Relaxed structures: MgLa2Al

Films of MgLa2Al with (110) faces were cut to different thicknesses. Each has the bulk's composition, and bare surfaces. The in-plane lattice was held at the bulk's, and all atoms relaxed.

MgLa2Al (P4/mmm), relaxed in r2SCAN:
{"group": "P4/mmm", "cell": {"a": 3.847, "c": 8.01}, "sites": [["Al", "1d", 0.5, 0.5, 0.5], ["La", "2g", 0, 0, 0.2678], ["Mg", "1c", 0.5, 0.5, 0]]}

MgLa2Al (P4/mmm), relaxed in r2SCAN+D3(BJ)-ATM:
{"group": "P4/mmm", "cell": {"a": 3.825, "c": 7.957}, "sites": [["Al", "1d", 0.5, 0.5, 0.5], ["La", "2g", 0, 0, 0.2672], ["Mg", "1c", 0.5, 0.5, 0]]}

The (110) surface of MgLa2Al (P4/mmm), 5.3 Å film, relaxed in r2SCAN:
8
Lattice="8.0166 0 0 0 5.4379 0 0 0 15.6659" pbc="T T F"
Al 4.008 0 6.274
La 2.449 2.719 6.497
La 5.568 2.719 6.497
Mg 0 0 6.887
Mg 0 2.719 8.779
La 2.449 0 9.169
La 5.568 0 9.169
Al 4.008 2.719 9.392

The (110) surface of MgLa2Al (P4/mmm), 5.3 Å film, relaxed in PBEsol:
8
Lattice="7.8967 0 0 0 5.3317 0 0 0 15.6659" pbc="T T F"
Al 3.948 0 6.298
La 2.406 2.666 6.522
La 5.49 2.666 6.522
Mg 0 0 6.866
Mg 0 2.666 8.8
La 2.406 0 9.144
La 5.49 0 9.144
Al 3.948 2.666 9.368

The (110) surface of MgLa2Al (P4/mmm), 5.3 Å film, relaxed in r2SCAN+D3(BJ)-ATM:
8
Lattice="7.9613 0 0 0 5.4077 0 0 0 15.6659" pbc="T T F"
Al 3.981 0 6.282
La 2.421 2.704 6.493
La 5.541 2.704 6.493
Mg 0 0 6.879
Mg 0 2.704 8.787
La 2.421 0 9.173
La 5.541 0 9.173
Al 3.981 2.704 9.384

The (110) surface of MgLa2Al (P4/mmm), 8.0 Å film, relaxed in r2SCAN:
12
Lattice="8.0166 0 0 0 5.4379 0 0 0 18.3318" pbc="T T F"
Al 4.008 0 6.312
La 2.379 2.719 6.52
La 5.638 2.719 6.52
Mg 0 0 6.63
La 2.206 0 9.166
La 5.811 0 9.166
Mg 0 2.719 9.166
Al 4.008 2.719 9.166
Mg 0 0 11.702
La 2.379 2.719 11.812
La 5.638 2.719 11.812
Al 4.008 0 12.02

The (110) surface of MgLa2Al (P4/mmm), 8.0 Å film, relaxed in PBEsol:
12
Lattice="7.8967 0 0 0 5.3317 0 0 0 18.3318" pbc="T T F"
Al 3.948 0 6.512
Mg 0 0 6.559
La 2.183 2.666 6.583
La 5.714 2.666 6.583
La 2.087 0 9.166
La 5.81 0 9.166
Mg 0 2.666 9.166
Al 3.948 2.666 9.166
La 2.183 2.666 11.749
La 5.714 2.666 11.749
Mg 0 0 11.773
Al 3.948 0 11.82

The (110) surface of MgLa2Al (P4/mmm), 8.0 Å film, relaxed in r2SCAN+D3(BJ)-ATM:
12
Lattice="7.9613 0 0 0 5.4077 0 0 0 18.3318" pbc="T T F"
Al 3.981 0 6.321
La 2.347 2.704 6.521
La 5.615 2.704 6.521
Mg 0 0 6.631
La 2.186 0 9.166
La 5.776 0 9.166
Mg 0 2.704 9.166
Al 3.981 2.704 9.166
Mg 0 0 11.701
La 2.347 2.704 11.811
La 5.615 2.704 11.811
Al 3.981 0 12.01

The (110) surface of MgLa2Al (P4/mmm), 10.7 Å film, relaxed in r2SCAN:
16
Lattice="8.0166 0 0 0 5.4379 0 0 0 20.9977" pbc="T T F"
La 2.19 2.719 6.318
La 5.827 2.719 6.318
Mg 0 0 6.633
Al 4.008 0 6.67
Mg 0 2.719 8.854
Al 4.008 2.719 8.925
La 2.099 0 9.365
La 5.917 0 9.365
La 2.099 2.719 11.632
La 5.917 2.719 11.632
Mg 0 0 12.143
Al 4.008 0 12.072
Al 4.008 2.719 14.328
Mg 0 2.719 14.365
La 2.19 0 14.68
La 5.827 0 14.68

The (110) surface of MgLa2Al (P4/mmm), 10.7 Å film, relaxed in PBEsol:
16
Lattice="7.8967 0 0 0 5.3317 0 0 0 20.9977" pbc="T T F"
La 2.161 2.666 6.402
La 5.736 2.666 6.402
Mg 0 0 6.673
Al 3.948 0 6.734
Mg 0 2.666 8.91
Al 3.948 2.666 8.973
La 2.069 0 9.369
La 5.828 0 9.369
La 2.069 2.666 11.629
La 5.828 2.666 11.629
Al 3.948 0 12.025
Mg 0 0 12.087
Mg 0 2.666 14.324
Al 3.948 2.666 14.263
La 2.161 0 14.596
La 5.736 0 14.596

The (110) surface of MgLa2Al (P4/mmm), 10.7 Å film, relaxed in r2SCAN+D3(BJ)-ATM:
16
Lattice="7.9613 0 0 0 5.4077 0 0 0 20.9977" pbc="T T F"
La 2.133 2.704 6.283
La 5.828 2.704 6.283
Mg 0 0 6.653
Al 3.981 0 6.731
Mg 0 2.704 8.832
Al 3.981 2.704 8.865
La 2.086 0 9.409
La 5.875 0 9.409
La 2.086 2.704 11.588
La 5.875 2.704 11.588
Al 3.981 0 12.133
Mg 0 0 12.166
Mg 0 2.704 14.345
Al 3.981 2.704 14.267
La 2.133 0 14.715
La 5.828 0 14.715
